Monoclinic SrCa2 from first principles

SrCa2 was built from Sr (Fm-3m) by replacing 66.7% of the Sr by Ca in an ordered pattern.

How was it computed?
Structure relaxed by PBE in a DFT program. Relaxed separately: the machine-learned potential PET-OMAD-S and r2SCAN.

Computing times, on virtual CPUs of a shared Intel Xeon (Granite Rapids) server
Method | k-points | One run
PBE | 8×8×8 | 1.9 min on 1 CPU
r2SCAN | 8×8×8 | 3 min on 2 CPUs
PET-OMAD-S | n/a | under 1 s on 1 CPU
One run is the wall time to compute the 6-atom cell from scratch, at fixed geometry with those k-points, plus any analysis of its bands, orbitals and charges, which differs between methods.

The density of states is a broadened average over interpolated bands, and can be 20% or more from the value at the Fermi level itself.

What does the calculation predict?
Formation energy (eV/atom): PBE gives 0.014, PET-OMAD-S gives 0.013, r2SCAN gives 0.014
Volume per atom (Å³): PBE gives 46.15, PET-OMAD-S gives 44.00, r2SCAN gives 47.36
Bulk modulus (GPa): PBE gives 15, PET-OMAD-S gives 15
Density of states within 0.4 eV of E_F (states/eV per atom): PBE gives 1.23, r2SCAN gives 1.11
Shear modulus (GPa): PBE gives 7, PET-OMAD-S gives 8
Debye temperature from elasticity (K): PBE gives 173, PET-OMAD-S gives 179

It has no band gap in PBE, and the states at the Fermi level are mainly Ca d and Sr d.

What is known of its stability?
At 0 K, PBE finds no imaginary vibration at the zone centre. Its PBE energy of mixing from Sr and Ca in the Fm-3m structure is +15 meV/atom.

Where are the atoms?
The crystal is monoclinic (C2/c). Its primitive cell in POSCAR format:
SrCa2
1.0
5.6885 2.8454 2.8454
5.6922 -2.8493 -2.8493
-2.8461 5.6973 -2.848
Ca Sr
4 2
Direct
0 0.003 0.0061
0 0.333 0.6661
0.5 0.167 0.3339
0.5 0.497 0.9939
0 0.6633 0.3265
0.5 0.8367 0.6735